Relaxed structures: MgZnO2

One point defect at a time was put into strained MgZnO2: O vacancy (next to 1 Mg and 3 Zn); Mg vacancy; Zn vacancy. The perfect cell has 36 atoms. Its lattice was held, and the atoms relaxed.

MgZnO2 (P3m1), under -4.5% of biaxial strain in the (0001) plane, relaxed in PBEsol (VASP):
{"group": "P3m1", "cell": {"a": 3.12, "c": 5.362}, "sites": [["Mg", "1b", "1/3", "2/3", 0.4937], ["O", "1b", "1/3", "2/3", 0.1281], ["O", "1c", "2/3", "1/3", 0.6211], ["Zn", "1c", "2/3", "1/3", 0.985]]}

A neutral O vacancy (next to 1 Mg and 3 Zn) in MgZnO2 (P3m1), under -4.5% of biaxial strain in the (0001) plane, 36-atom cell, relaxed in PBEsol (VASP):
{"group": "R3m", "cell": {"a": 9.361, "c": 16.085}, "sites": [["Mg", "3a", 0, 0, 0.275], ["Mg", "3a", 0, 0, 0.6135], ["Mg", "3a", 0, 0, 0.9412], ["Mg", "18c", 0.0003, 0.3345, 0.9421], ["O", "3a", 0, 0, 0.1523], ["O", "3a", 0, 0, 0.8192], ["O", "9b", 0.1106, 0.5553, 0.3182], ["O", "9b", 0.1107, 0.2214, 0.3192], ["O", "9b", 0.111, 0.5555, 0.6502], ["O", "18c", 0.0024, 0.3277, 0.4858], ["Zn", "9b", 0.0951, 0.1902, 0.4427], ["Zn", "9b", 0.1089, 0.5545, 0.4407], ["Zn", "9b", 0.1091, 0.5545, 0.7718]]}

A neutral Mg vacancy in MgZnO2 (P3m1), under -4.5% of biaxial strain in the (0001) plane, 36-atom cell, spin-polarized, relaxed in PBEsol (VASP):
{"group": "R3m", "cell": {"a": 9.361, "c": 16.085}, "sites": [["Mg", "3a", 0, 0, 0.2752], ["Mg", "3a", 0, 0, 0.9471], ["Mg", "18c", 0.0055, 0.3375, 0.2753], ["O", "3a", 0, 0, 0.1518], ["O", "3a", 0, 0, 0.4762], ["O", "3a", 0, 0, 0.825], ["O", "9b", 0.1005, 0.5502, 0.3244], ["O", "9b", 0.1076, 0.5538, 0.6509], ["O", "9b", 0.1109, 0.2218, 0.3171], ["O", "18c", 0.001, 0.3338, 0.4865], ["Zn", "9b", 0.1085, 0.2171, 0.7733], ["Zn", "9b", 0.1091, 0.5546, 0.7718], ["Zn", "9b", 0.111, 0.222, 0.4387]]}

A neutral Zn vacancy in MgZnO2 (P3m1), under -4.5% of biaxial strain in the (0001) plane, 36-atom cell, spin-polarized, relaxed in PBEsol (VASP):
{"group": "R3m", "cell": {"a": 9.361, "c": 16.085}, "sites": [["Mg", "9b", 0.2204, 0.4408, 0.3846], ["Mg", "9b", 0.2211, 0.1106, 0.0552], ["Mg", "9b", 0.2218, 0.1109, 0.3893], ["O", "3a", 0, 0, 0.0989], ["O", "3a", 0, 0, 0.432], ["O", "3a", 0, 0, 0.7397], ["O", "9b", 0.2159, 0.4318, 0.6017], ["O", "9b", 0.2188, 0.4375, 0.2603], ["O", "9b", 0.2222, 0.4444, 0.933], ["O", "18c", 0.0001, 0.3334, 0.0967], ["Zn", "3a", 0, 0, 0.2194], ["Zn", "3a", 0, 0, 0.5555], ["Zn", "18c", 0.0012, 0.3268, 0.8838]]}
